Relaxed structures: WRh3

Films of WRh3 with (001) faces were cut to different thicknesses. Each has the bulk's composition, and bare surfaces. Indices refer to the conventional cell of the ordered crystal (Pmmn). On the hexagonal axes of the simpler crystal in which Rh and W aren't told apart, (001) is of the type {10-10}. The in-plane lattice was held at the bulk's, and all atoms relaxed.

The (001) surface of WRh3 (Pmmn), 4.7 Å film, relaxed in r2SCAN:
8
Lattice="4.3203 0 0 0 5.4737 0 0 0 16.1306" pbc="T T F"
Rh 2.16 1.374 6.566
Rh 2.16 4.099 6.566
Rh 0 2.737 7.204
W 0 0 7.403
W 2.16 2.737 8.727
Rh 2.16 0 8.927
Rh 0 1.363 9.565
Rh 0 4.111 9.565

The (001) surface of WRh3 (Pmmn), 4.7 Å film, relaxed in PBEsol:
8
Lattice="4.3057 0 0 0 5.4468 0 0 0 16.1306" pbc="T T F"
Rh 2.153 1.369 6.573
Rh 2.153 4.078 6.573
Rh 0 2.723 7.211
W 0 0 7.391
W 2.153 2.723 8.74
Rh 2.153 0 8.92
Rh 0 1.354 9.557
Rh 0 4.092 9.557

The (001) surface of WRh3 (Pmmn), 9.5 Å film, relaxed in r2SCAN:
16
Lattice="4.3203 0 0 0 5.4737 0 0 0 20.8688" pbc="T T F"
Rh 2.16 1.372 6.56
Rh 2.16 4.102 6.56
Rh 0 2.737 7.206
W 0 0 7.353
Rh 2.16 0 8.832
W 2.16 2.737 8.825
Rh 0 1.348 9.634
Rh 0 4.125 9.634
Rh 2.16 1.388 11.235
Rh 2.16 4.085 11.235
W 0 0 12.044
Rh 0 2.737 12.037
W 2.16 2.737 13.516
Rh 2.16 0 13.662
Rh 0 1.365 14.309
Rh 0 4.109 14.309

The (001) surface of WRh3 (Pmmn), 9.5 Å film, relaxed in PBEsol:
16
Lattice="4.3057 0 0 0 5.4468 0 0 0 20.8688" pbc="T T F"
Rh 2.153 1.364 6.577
Rh 2.153 4.082 6.577
Rh 0 2.723 7.222
W 0 0 7.357
Rh 2.153 0 8.847
W 2.153 2.723 8.833
Rh 0 1.341 9.638
Rh 0 4.106 9.638
Rh 2.153 1.382 11.231
Rh 2.153 4.065 11.231
W 0 0 12.036
Rh 0 2.723 12.022
W 2.153 2.723 13.512
Rh 2.153 0 13.646
Rh 0 1.359 14.292
Rh 0 4.088 14.292

The (001) surface of WRh3 (Pmmn), 14.2 Å film, relaxed in r2SCAN:
24
Lattice="4.3203 0 0 0 5.4737 0 0 0 25.607" pbc="T T F"
Rh 2.16 1.366 6.551
Rh 2.16 4.108 6.551
Rh 0 2.737 7.198
W 0 0 7.338
Rh 2.16 0 8.823
W 2.16 2.737 8.808
Rh 0 1.36 9.615
Rh 0 4.113 9.615
Rh 2.16 1.396 11.226
Rh 2.16 4.078 11.226
W 0 0 11.974
Rh 0 2.737 12.036
Rh 2.16 0 13.571
W 2.16 2.737 13.633
Rh 0 1.341 14.381
Rh 0 4.133 14.381
Rh 2.16 1.377 15.992
Rh 2.16 4.097 15.992
W 0 0 16.799
Rh 0 2.737 16.785
W 2.16 2.737 18.269
Rh 2.16 0 18.41
Rh 0 1.371 19.056
Rh 0 4.102 19.056

The (001) surface of WRh3 (Pmmn), 14.2 Å film, relaxed in PBEsol:
24
Lattice="4.3057 0 0 0 5.4468 0 0 0 25.607" pbc="T T F"
Rh 2.153 1.359 6.579
Rh 2.153 4.088 6.579
Rh 0 2.723 7.227
W 0 0 7.354
Rh 2.153 0 8.849
W 2.153 2.723 8.827
Rh 0 1.352 9.631
Rh 0 4.095 9.631
Rh 2.153 1.388 11.232
Rh 2.153 4.059 11.232
W 0 0 11.984
Rh 0 2.723 12.034
Rh 2.153 0 13.573
W 2.153 2.723 13.623
Rh 0 1.336 14.375
Rh 0 4.111 14.375
Rh 2.153 1.371 15.976
Rh 2.153 4.075 15.976
W 0 0 16.78
Rh 0 2.723 16.758
W 2.153 2.723 18.253
Rh 2.153 0 18.38
Rh 0 1.365 19.028
Rh 0 4.082 19.028
